Relaxed structures: Al5P2Sb3

Films of Al5P2Sb3 with (100) faces were cut to different thicknesses. Each has the bulk's composition, and bare surfaces. Indices refer to the conventional cell of the ordered crystal (Imm2). The in-plane lattice was held at the bulk's, and all atoms relaxed.

Al5P2Sb3 (Imm2), relaxed in HSE06:
{"group": "Imm2", "cell": {"a": 4.159, "b": 20.913, "c": 5.847}, "sites": [["Al", "2a", 0, 0, 0.0206], ["Al", "4d", 0, 0.2096, 0.9711], ["Al", "4d", 0, 0.3895, 0.0223], ["P", "4d", 0, 0.2944, 0.2477], ["Sb", "2b", 0, 0.5, 0.2496], ["Sb", "4d", 0, 0.1089, 0.2487]]}

The (100) surface of Al5P2Sb3 (Imm2), 4.2 Å film, relaxed in HSE06:
20
Lattice="20.8997 0 0 0 5.8468 0 0 0 15.0772" pbc="T T F"
Sb 8.253 4.141 5.984
Sb 12.647 4.141 5.984
Sb 0 4.154 6.226
P 4.161 4.139 6.582
P 16.738 4.139 6.582
Al 10.45 3.176 7.123
Al 6.147 3.108 7.217
Al 14.752 3.108 7.217
Al 2.187 3.218 7.425
Al 18.713 3.218 7.425
Al 8.263 0.295 7.652
Al 12.637 0.295 7.652
Al 4.302 0.185 7.86
Al 16.597 0.185 7.86
Al 0 0.253 7.954
P 6.288 1.216 8.495
P 14.611 1.216 8.495
Sb 10.45 1.23 8.851
Sb 2.197 1.217 9.094
Sb 18.702 1.217 9.094

The (100) surface of Al5P2Sb3 (Imm2), 4.2 Å film, relaxed in PBEsol:
20
Lattice="20.8858 0 0 0 5.8312 0 0 0 15.0772" pbc="T T F"
Sb 8.25 4.114 5.982
Sb 12.636 4.114 5.982
Sb 0 4.122 6.211
P 4.157 4.123 6.56
P 16.729 4.123 6.56
Al 6.143 3.109 7.239
Al 14.743 3.109 7.239
Al 10.443 3.182 7.165
Al 2.185 3.225 7.447
Al 18.701 3.225 7.447
Al 8.258 0.309 7.63
Al 12.627 0.309 7.63
Al 4.3 0.193 7.838
Al 16.586 0.193 7.838
Al 0 0.266 7.912
P 6.286 1.207 8.518
P 14.6 1.207 8.518
Sb 10.443 1.206 8.866
Sb 2.193 1.199 9.095
Sb 18.693 1.199 9.095

The (100) surface of Al5P2Sb3 (Imm2), 4.2 Å film, relaxed in r2SCAN:
20
Lattice="20.9223 0 0 0 5.8621 0 0 0 15.0772" pbc="T T F"
Sb 8.263 4.153 5.987
Sb 12.659 4.153 5.987
Sb 0 4.165 6.229
P 4.165 4.151 6.597
P 16.757 4.151 6.597
Al 10.461 3.178 7.118
Al 6.155 3.119 7.215
Al 14.767 3.119 7.215
Al 2.188 3.224 7.423
Al 18.735 3.224 7.423
Al 8.273 0.293 7.654
Al 12.649 0.293 7.654
Al 4.306 0.188 7.862
Al 16.616 0.188 7.862
Al 0 0.247 7.96
P 6.296 1.22 8.481
P 14.626 1.22 8.481
Sb 10.461 1.234 8.849
Sb 2.198 1.222 9.09
Sb 18.724 1.222 9.09

The (100) surface of Al5P2Sb3 (Imm2), 6.2 Å film, relaxed in HSE06:
30
Lattice="20.8997 0 0 0 5.8468 0 0 0 17.1539" pbc="T T F"
Sb 0 4.483 6.081
Sb 8.182 4.421 6.155
Sb 12.718 4.421 6.155
P 4.244 4.329 6.494
P 16.656 4.329 6.494
Al 10.45 3.243 6.853
Al 2.212 3.254 6.875
Al 18.688 3.254 6.875
Al 6.105 3.023 6.988
Al 14.795 3.023 6.988
Sb 2.174 1.237 8.577
P 6.186 1.242 8.577
Sb 10.45 1.236 8.577
P 14.714 1.242 8.577
Sb 18.726 1.237 8.577
Al 4.335 5.5 8.577
Al 16.565 5.5 8.577
Al 0 5.552 8.577
Al 8.144 5.661 8.577
Al 12.756 5.661 8.577
Al 6.105 3.023 10.166
Al 14.795 3.023 10.166
Al 10.45 3.243 10.301
Al 2.212 3.254 10.279
Al 18.688 3.254 10.279
P 4.244 4.329 10.66
P 16.656 4.329 10.66
Sb 8.182 4.421 10.999
Sb 12.718 4.421 10.999
Sb 0 4.483 11.073

The (100) surface of Al5P2Sb3 (Imm2), 6.2 Å film, relaxed in PBEsol:
30
Lattice="20.8858 0 0 0 5.8312 0 0 0 17.1539" pbc="T T F"
Sb 8.175 4.419 6.145
Sb 12.711 4.419 6.145
Sb 0 4.479 6.066
P 4.24 4.33 6.48
P 16.645 4.33 6.48
Al 2.205 3.26 6.906
Al 10.443 3.25 6.884
Al 18.681 3.26 6.906
Al 6.1 3.026 7.007
Al 14.785 3.026 7.007
Sb 2.176 1.213 8.577
P 6.181 1.229 8.577
Sb 10.443 1.209 8.577
P 14.705 1.229 8.577
Sb 18.71 1.213 8.577
Al 0 5.491 8.577
Al 4.344 5.46 8.577
Al 16.542 5.46 8.577
Al 8.124 5.618 8.577
Al 12.762 5.618 8.577
Al 6.1 3.026 10.147
Al 14.785 3.026 10.147
Al 2.205 3.26 10.248
Al 18.681 3.26 10.248
Al 10.443 3.25 10.27
P 4.24 4.33 10.674
P 16.645 4.33 10.674
Sb 8.175 4.419 11.009
Sb 12.711 4.419 11.009
Sb 0 4.479 11.088

The (100) surface of Al5P2Sb3 (Imm2), 6.2 Å film, relaxed in r2SCAN:
30
Lattice="20.9223 0 0 0 5.8621 0 0 0 17.1539" pbc="T T F"
Sb 0 4.493 6.076
Sb 8.191 4.431 6.153
Sb 12.731 4.431 6.153
P 4.246 4.336 6.498
P 16.677 4.336 6.498
Al 10.461 3.25 6.844
Al 2.213 3.26 6.868
Al 18.709 3.26 6.868
Al 6.111 3.032 6.985
Al 14.811 3.032 6.985
Sb 2.175 1.244 8.577
P 6.192 1.248 8.577
Sb 10.461 1.246 8.577
P 14.73 1.248 8.577
Sb 18.748 1.244 8.577
Al 4.338 5.518 8.577
Al 16.584 5.518 8.577
Al 0 5.564 8.577
Al 8.152 5.68 8.577
Al 12.77 5.68 8.577
Al 6.111 3.032 10.169
Al 14.811 3.032 10.169
Al 10.461 3.25 10.31
Al 2.213 3.26 10.286
Al 18.709 3.26 10.286
P 4.246 4.336 10.655
P 16.677 4.336 10.655
Sb 8.191 4.431 11.001
Sb 12.731 4.431 11.001
Sb 0 4.493 11.078

The (100) surface of Al5P2Sb3 (Imm2), 8.3 Å film, relaxed in HSE06:
40
Lattice="20.8997 0 0 0 5.8468 0 0 0 19.2307" pbc="T T F"
Sb 8.144 4.395 6.037
Sb 12.756 4.395 6.037
Sb 0 4.483 6.09
P 4.238 4.351 6.551
P 16.661 4.351 6.551
Al 10.45 3.36 6.863
Al 2.204 3.322 7.024
Al 18.695 3.322 7.024
Al 6.104 3.082 7.109
Al 14.796 3.082 7.109
Al 8.158 5.783 8.327
Al 12.742 5.783 8.327
Sb 10.45 1.316 8.506
Al 0 5.695 8.475
P 6.185 1.289 8.639
P 14.715 1.289 8.639
Al 4.331 5.577 8.555
Al 16.569 5.577 8.555
Sb 2.196 1.317 8.7
Sb 18.704 1.317 8.7
Sb 8.254 4.241 10.531
Sb 12.646 4.241 10.531
P 4.265 4.212 10.591
P 16.635 4.212 10.591
Al 6.119 2.653 10.675
Al 14.781 2.653 10.675
Sb 0 4.239 10.724
Al 10.45 2.772 10.756
Al 2.292 2.86 10.904
Al 18.608 2.86 10.904
Al 4.346 0.158 12.122
Al 16.554 0.158 12.122
Al 8.245 0.399 12.206
Al 12.654 0.399 12.206
Al 0 0.436 12.367
P 6.212 1.428 12.68
P 14.688 1.428 12.68
Sb 10.45 1.559 13.141
Sb 2.306 1.471 13.194
Sb 18.593 1.471 13.194

The (100) surface of Al5P2Sb3 (Imm2), 8.3 Å film, relaxed in PBEsol:
40
Lattice="20.8858 0 0 0 5.8312 0 0 0 19.2307" pbc="T T F"
Sb 8.134 4.385 6.03
Sb 12.752 4.385 6.03
Sb 0 4.479 6.086
P 4.237 4.349 6.535
P 16.649 4.349 6.535
Al 10.443 3.381 6.905
Al 6.101 3.086 7.137
Al 14.785 3.086 7.137
Al 2.201 3.332 7.058
Al 18.685 3.332 7.058
Al 8.145 5.757 8.322
Al 12.74 5.757 8.322
Sb 10.443 1.295 8.503
Al 0 5.663 8.48
P 6.179 1.277 8.65
P 14.707 1.277 8.65
Al 4.333 5.549 8.553
Al 16.553 5.549 8.553
Sb 2.197 1.303 8.708
Sb 18.688 1.303 8.708
Sb 8.245 4.218 10.522
Sb 12.64 4.218 10.522
P 4.264 4.192 10.581
P 16.622 4.192 10.581
Al 6.11 2.634 10.678
Al 14.776 2.634 10.678
Sb 0 4.211 10.727
Al 10.443 2.747 10.75
Al 2.297 2.841 10.909
Al 18.588 2.841 10.909
Al 4.342 0.17 12.094
Al 16.544 0.17 12.094
Al 8.242 0.416 12.173
Al 12.644 0.416 12.173
Al 0 0.465 12.325
P 6.206 1.433 12.696
P 14.68 1.433 12.696
Sb 10.443 1.563 13.144
Sb 2.309 1.469 13.201
Sb 18.577 1.469 13.201

The (100) surface of Al5P2Sb3 (Imm2), 8.3 Å film, relaxed in r2SCAN:
40
Lattice="20.9223 0 0 0 5.8621 0 0 0 19.2307" pbc="T T F"
Sb 8.153 4.407 6.039
Sb 12.769 4.407 6.039
Sb 0 4.497 6.091
P 4.241 4.36 6.558
P 16.681 4.36 6.558
Al 10.461 3.36 6.845
Al 2.207 3.327 7.011
Al 18.716 3.327 7.011
Al 6.11 3.086 7.097
Al 14.813 3.086 7.097
Al 8.166 5.8 8.333
Al 12.757 5.8 8.333
Sb 10.461 1.321 8.495
Al 0 5.711 8.481
P 6.191 1.295 8.633
P 14.731 1.295 8.633
Al 4.335 5.595 8.558
Al 16.587 5.595 8.558
Sb 2.198 1.323 8.688
Sb 18.725 1.323 8.688
Sb 8.264 4.254 10.542
Sb 12.659 4.254 10.542
P 4.27 4.226 10.598
P 16.652 4.226 10.598
Al 6.126 2.664 10.673
Al 14.796 2.664 10.673
Al 10.461 2.779 10.75
Sb 0 4.252 10.736
Al 2.296 2.869 10.898
Al 18.627 2.869 10.898
Al 4.352 0.155 12.134
Al 16.571 0.155 12.134
Al 8.255 0.396 12.22
Al 12.668 0.396 12.22
Al 0 0.429 12.386
P 6.22 1.429 12.672
P 14.703 1.429 12.672
Sb 10.461 1.566 13.14
Sb 2.308 1.476 13.192
Sb 18.614 1.476 13.192
